Zr2CoNiBi2 (P-4m2)

Zr2CoNiBi2 was derived from ZrNiBi (F-43m) by replacing 50% of the Ni by Co in an ordered pattern.

We optimised the atoms and lattice with plane-wave r2SCAN, keeping the symmetry. For comparison we relaxed it with the hybrid HSE06, PBEsol and the machine-learned potential MACE-MPA-0.

Computing times, on virtual CPUs of a shared AMD EPYC server
Method | k-points | One run
r2SCAN | 9×9×6 | 1.9 min on 1 CPU
PBEsol | 9×9×6 | 62 s on 1 CPU
r2SCAN+rVV10 | 9×9×6 | 57 s on 1 CPU
HSE06 | 7×7×5 | 82 s on 4 CPUs
MACE-MPA-0 | n/a | under 1 s on 1 CPU
PBEsol+DMFT (w2dynamics) | 10×10×6 | not given
One run is the wall time to compute the 6-atom cell from scratch, at fixed geometry with those k-points, plus any analysis of its bands, orbitals and charges, which differs between methods. DMFT's k-points and times are for primitive cells, which can have fewer atoms, and one run covers its bands and all the iterations of its loop.

The properties listed below are for a state with no moment on Co or Ni. HSE06 tends to make a metal's bands too wide and its moments too large, so a GGA is often nearer to measurement. The density of states is a broadened average over interpolated bands, and can be 20% or more from the value at the Fermi level itself.

Property | r2SCAN | HSE06 | PBEsol | MACE-MPA-0
Formation energy (eV/atom) | −0.403 | −0.419 | −0.435 | −0.388
Volume per atom (Å³) | 19.97 | 19.64 | 19.53 | 20.25
Bulk modulus (GPa) | 123 | n/a | 126 | 132
Density of states at E_F (states/eV per atom) | 0.46 | 0.32 | 0.48 | n/a
Shear modulus (GPa) | 62 | n/a | 62 | 63
Debye temperature from elasticity (K) | 304 | n/a | 304 | 308
Highest phonon at Γ (cm⁻¹) | n/a | n/a | 218 | 236

It has no band gap in r2SCAN, and the states at the Fermi level are mainly Zr d and Co d. It has none in HSE06 either. Dynamical mean-field theory (PBEsol+DMFT in w2dynamics; U = 7.3 eV and J = 0.88 eV on Co d) describes the paramagnet at 600 K. Such results depend on U and J. The paramagnet is a Fermi liquid. It has a mass enhancement of 1.1 and no large unscreened d moment.

At 0 K, PBEsol finds no imaginary vibration at the zone centre.

Tetragonal, P-4m2 (No. 115), with a = 4.393 Å, c = 6.210 Å
Ni 1d (0, 0, 1/2)
Co 1b (1/2, 1/2, 0)
Zr 2g (0, 1/2, 0.241)
Bi 2g (1/2, 0, 0.253)